Orthorhombic Cu6InSn from first principles

The starting structure is that of Ag3In (P-6m2), with half of the In replaced by Sn and Ag replaced by Cu in one ordered arrangement.

How was it computed?
Structure relaxed by PBE in our DFT code. Relaxed separately: the machine-learned potential PET-OMat-S and r2SCAN (our DFT code).

Computing times, on virtual CPUs of a shared Intel Xeon (Granite Rapids) server
Method | k-points | One run
PBE (our DFT code) | 13×5×8 | 5.1 min on 1 CPU
r2SCAN (our DFT code) | 13×5×8 | 2 min on 2 CPUs
PET-OMat-S | n/a | under 1 s on 1 CPU
One run is the wall time to compute the 8-atom cell from scratch, at fixed geometry with those k-points, plus any analysis of its bands, orbitals and charges, which differs between methods.

A machine-learned potential finds that this structure, once disturbed, distorts and gains at least 134 meV per atom. The density of states is a broadened average over interpolated bands, and can be 20% or more from the value at the Fermi level itself.

What does the calculation predict?
Property | Method and value
Formation energy (eV/atom) | PBE gives 0.264, PET-OMat-S gives 0.252, r2SCAN gives 0.302
Volume per atom (Å³) | PBE gives 15.58, PET-OMat-S gives 15.39, r2SCAN gives 14.94
Density of states at E_F (states/eV per atom) | PBE gives 0.36, r2SCAN gives 0.33

It has no band gap in PBE. Local-orbital vdW-DF2 in the program SIESTA has no result, as its relaxation didn't settle in 14 steps.

What is known of its stability?
At 0 K, PET-OMat-S finds it unstable, with imaginary vibration at the zone centre (down to 44i cm⁻¹). In PBE it is unstable against its elements.

Where are the atoms?
data_Cu6InSn
_symmetry_space_group_name_H-M 'Pmm2'
_symmetry_Int_Tables_number 25
_cell_length_a 2.976
_cell_length_b 8.192
_cell_length_c 5.111
_cell_angle_alpha 90
_cell_angle_beta 90
_cell_angle_gamma 90
loop_
_atom_site_label
_atom_site_fract_x
_atom_site_fract_y
_atom_site_fract_z
Cu1 0 0.5 0.9883
Cu2 0.5 0.2772 0.1739
Cu3 0.5 0.5 0.5164
Cu4 0 0.2699 0.6585
In1 0.5 0 0.4983
Sn1 0 0 0.9988